Relaxed structures: Ga4TeSeS2

Biaxial strain was applied to a sheet of Ga4TeSeS2 in its plane. Positive strain is tensile. Only the atoms relaxed in the strained cells.

A sheet of Ga4TeSeS2, relaxed in PBEsol+D3(BJ) (VASP):
8
Lattice="3.704 0 0 0 6.3876 0 0 0 17.8932" pbc="T T F"
Te 1.852 3.195 6.497
Se 0 0.015 6.772
Ga 0 2.123 7.95
Ga 1.852 5.353 7.94
Ga 0 2.146 10.365
Ga 1.852 5.332 10.357
S 0 0.01 11.376
S 1.852 3.206 11.386

A sheet of Ga4TeSeS2, relaxed in r2SCAN+D3(BJ) (VASP):
8
Lattice="3.7509 0 0 0 6.4807 0 0 0 17.8932" pbc="T T F"
Te 1.875 3.254 6.515
Se 0 0.023 6.789
Ga 0 2.156 7.937
Ga 1.875 5.443 7.934
Ga 0 2.164 10.37
Ga 1.875 5.402 10.368
S 0 0.004 11.364
S 1.875 3.245 11.367

A sheet of Ga4TeSeS2, +1% biaxial strain in its plane, relaxed in r2SCAN (VASP):
8
Lattice="3.8053 0 0 0 6.5667 0 0 0 17.8932" pbc="T T F"
Te 1.903 3.289 6.537
Se 0 0.014 6.801
Ga 0 2.172 7.933
Ga 1.903 5.514 7.933
Ga 0 2.2 10.373
Ga 1.903 5.485 10.374
S 0 0.01 11.349
S 1.903 3.295 11.345

A sheet of Ga4TeSeS2, +1% biaxial strain in its plane, relaxed in PBEsol (GPAW):
8
Lattice="3.7913 0 0 0 6.5395 0 0 0 17.8932" pbc="T T F"
Te 1.896 3.274 6.522
Se 0 0.013 6.767
Ga 0 2.164 7.933
Ga 1.896 5.489 7.927
Ga 0 2.192 10.374
Ga 1.896 5.464 10.371
S 0 0.01 11.377
S 1.896 3.282 11.373

A sheet of Ga4TeSeS2, +1% biaxial strain in its plane, relaxed in PBEsol+D3(BJ) (VASP):
8
Lattice="3.7411 0 0 0 6.4512 0 0 0 17.8932" pbc="T T F"
Te 1.871 3.228 6.522
Se 0 0.014 6.781
Ga 0 2.136 7.948
Ga 1.871 5.413 7.94
Ga 0 2.164 10.365
Ga 1.871 5.389 10.359
S 0 0.01 11.364
S 1.871 3.238 11.365

A sheet of Ga4TeSeS2, +1% biaxial strain in its plane, relaxed in r2SCAN+D3(BJ) (VASP):
8
Lattice="3.7886 0 0 0 6.5452 0 0 0 17.8932" pbc="T T F"
Te 1.894 3.285 6.535
Se 0 0.02 6.803
Ga 0 2.172 7.935
Ga 1.894 5.5 7.935
Ga 0 2.187 10.369
Ga 1.894 5.459 10.369
S 0 0.005 11.349
S 1.894 3.279 11.348

A sheet of Ga4TeSeS2, +1% biaxial strain in its plane, relaxed in LDA (CP2K):
8
Lattice="3.7529 0 0 0 6.4711 0 0 0 17.8932" pbc="T T F"
Te 1.876 3.239 6.548
Se 0 0.014 6.803
Ga 1.876 5.433 7.945
Ga 0 2.14 7.952
Ga 0 2.17 10.358
Ga 1.876 5.405 10.354
S 0 0.01 11.342
S 1.876 3.248 11.341

A sheet of Ga4TeSeS2, +2% biaxial strain in its plane, relaxed in r2SCAN (VASP):
8
Lattice="3.843 0 0 0 6.6317 0 0 0 17.8932" pbc="T T F"
Te 1.921 3.325 6.559
Se 0 0.016 6.813
Ga 0 2.19 7.932
Ga 1.921 5.576 7.933
Ga 0 2.217 10.372
Ga 1.921 5.539 10.376
S 0 0.008 11.335
S 1.921 3.325 11.324

A sheet of Ga4TeSeS2, +2% biaxial strain in its plane, relaxed in PBEsol (GPAW):
8
Lattice="3.8288 0 0 0 6.6042 0 0 0 17.8932" pbc="T T F"
Te 1.914 3.307 6.545
Se 0 0.012 6.78
Ga 0 2.179 7.932
Ga 1.914 5.548 7.928
Ga 0 2.212 10.374
Ga 1.914 5.521 10.373
S 0 0.01 11.361
S 1.914 3.315 11.351

A sheet of Ga4TeSeS2, +2% biaxial strain in its plane, relaxed in PBEsol+D3(BJ) (VASP):
8
Lattice="3.7781 0 0 0 6.5151 0 0 0 17.8932" pbc="T T F"
Te 1.889 3.262 6.545
Se 0 0.014 6.793
Ga 0 2.152 7.947
Ga 1.889 5.473 7.94
Ga 0 2.183 10.365
Ga 1.889 5.444 10.361
S 0 0.01 11.35
S 1.889 3.27 11.344

A sheet of Ga4TeSeS2, +2% biaxial strain in its plane, relaxed in r2SCAN+D3(BJ) (VASP):
8
Lattice="3.8261 0 0 0 6.61 0 0 0 17.8932" pbc="T T F"
Te 1.913 3.32 6.561
Se 0 0.021 6.811
Ga 0 2.187 7.934
Ga 1.913 5.565 7.934
Ga 0 2.203 10.369
Ga 1.913 5.514 10.371
S 0 0.003 11.337
S 1.913 3.311 11.326

A sheet of Ga4TeSeS2, +2% biaxial strain in its plane, relaxed in LDA (CP2K):
8
Lattice="3.7901 0 0 0 6.5352 0 0 0 17.8932" pbc="T T F"
Te 1.895 3.27 6.571
Se 0 0.011 6.814
Ga 1.895 5.49 7.945
Ga 0 2.153 7.951
Ga 0 2.191 10.358
Ga 1.895 5.464 10.357
S 0 0.012 11.327
S 1.895 3.282 11.32

A sheet of Ga4TeSeS2, +4% biaxial strain in its plane, relaxed in r2SCAN (VASP):
8
Lattice="3.9183 0 0 0 6.7617 0 0 0 17.8932" pbc="T T F"
Te 1.959 3.387 6.601
Se 0 0.011 6.84
Ga 0 2.22 7.929
Ga 1.959 5.688 7.934
Ga 0 2.263 10.372
Ga 1.959 5.654 10.38
S 0 0.012 11.304
S 1.959 3.396 11.285

A sheet of Ga4TeSeS2, +4% biaxial strain in its plane, relaxed in PBEsol (GPAW):
8
Lattice="3.9039 0 0 0 6.7337 0 0 0 17.8932" pbc="T T F"
Te 1.952 3.374 6.589
Se 0 0.01 6.81
Ga 0 2.213 7.929
Ga 1.952 5.664 7.93
Ga 0 2.252 10.374
Ga 1.952 5.632 10.379
S 0 0.01 11.327
S 1.952 3.381 11.306

A sheet of Ga4TeSeS2, +4% biaxial strain in its plane, relaxed in PBEsol+D3(BJ) (VASP):
8
Lattice="3.8522 0 0 0 6.6429 0 0 0 17.8932" pbc="T T F"
Te 1.926 3.328 6.588
Se 0 0.013 6.818
Ga 0 2.185 7.944
Ga 1.926 5.589 7.94
Ga 0 2.221 10.365
Ga 1.926 5.554 10.367
S 0 0.009 11.32
S 1.926 3.335 11.302

A sheet of Ga4TeSeS2, +4% biaxial strain in its plane, relaxed in r2SCAN+D3(BJ) (VASP):
8
Lattice="3.9012 0 0 0 6.7397 0 0 0 17.8932" pbc="T T F"
Te 1.951 3.368 6.601
Se 0 0.003 6.84
Ga 0 2.202 7.932
Ga 1.951 5.659 7.935
Ga 0 2.266 10.368
Ga 1.951 5.646 10.377
S 0 0.021 11.305
S 1.951 3.393 11.286

A sheet of Ga4TeSeS2, +4% biaxial strain in its plane, relaxed in LDA (CP2K):
8
Lattice="3.8644 0 0 0 6.6633 0 0 0 17.8932" pbc="T T F"
Te 1.932 3.336 6.613
Se 0 0.01 6.843
Ga 0 2.187 7.948
Ga 1.932 5.605 7.947
Ga 0 2.231 10.359
Ga 1.932 5.574 10.363
S 0 0.012 11.294
S 1.932 3.347 11.277
